Relaxed structures: KAgO

Shear strain was applied to KAgO between [110] and [001]. The strain is the decrease of the right angle between them, in hundredths of a radian. Only the atoms relaxed in the strained cells.

KAgO (I4/mmm), +1.5% shear strain between [110] and [001], relaxed in r2SCAN (VASP):
{"group": "C2/m", "cell": {"a": 5.45, "b": 13.919, "c": 7.436, "beta": 110.64}, "sites": [["Ag", "4g", 0, 0.1487, 0], ["Ag", "4i", 0.15, 0, 0.2974], ["K", "8j", 0.1614, 0.3394, 0.3212], ["O", "8j", 0.149, 0.1474, 0.2948]]}

KAgO (I4/mmm), +1.5% shear strain between [110] and [001], relaxed in PBEsol (VASP):
{"group": "C2/m", "cell": {"a": 5.447, "b": 13.803, "c": 7.381, "beta": 110.79}, "sites": [["Ag", "4g", 0, 0.1482, 0], ["Ag", "4i", 0.1494, 0, 0.2965], ["K", "8j", 0.1606, 0.3402, 0.3197], ["O", "8j", 0.149, 0.1474, 0.2948]]}

KAgO (I4/mmm), +3% shear strain between [110] and [001], relaxed in r2SCAN (VASP):
{"group": "C2/m", "cell": {"a": 5.451, "b": 13.919, "c": 7.398, "beta": 109.89}, "sites": [["Ag", "4g", 0, 0.1487, 0], ["Ag", "4i", 0.1512, 0, 0.2974], ["K", "8j", 0.1622, 0.3394, 0.3213], ["O", "8j", 0.1505, 0.1474, 0.2948]]}

KAgO (I4/mmm), +3% shear strain between [110] and [001], relaxed in PBEsol (VASP):
{"group": "C2/m", "cell": {"a": 5.447, "b": 13.803, "c": 7.344, "beta": 110.04}, "sites": [["Ag", "4g", 0, 0.1482, 0], ["Ag", "4i", 0.1506, 0, 0.2965], ["K", "8j", 0.1614, 0.3402, 0.3197], ["O", "8j", 0.1505, 0.1474, 0.2947]]}

KAgO (I4/mmm), +4.5% shear strain between [110] and [001], relaxed in r2SCAN (VASP):
{"group": "C2/m", "cell": {"a": 5.452, "b": 13.919, "c": 7.361, "beta": 109.13}, "sites": [["Ag", "4g", 0, 0.1487, 0], ["Ag", "4i", 0.1524, 0, 0.2972], ["K", "8j", 0.163, 0.3394, 0.3213], ["O", "8j", 0.152, 0.1474, 0.2946]]}

KAgO (I4/mmm), +4.5% shear strain between [110] and [001], relaxed in PBEsol (VASP):
{"group": "C2/m", "cell": {"a": 5.448, "b": 13.803, "c": 7.306, "beta": 109.29}, "sites": [["Ag", "4g", 0, 0.1482, 0], ["Ag", "4i", 0.1517, 0, 0.2964], ["K", "8j", 0.1622, 0.3401, 0.3197], ["O", "8j", 0.1519, 0.1474, 0.2946]]}
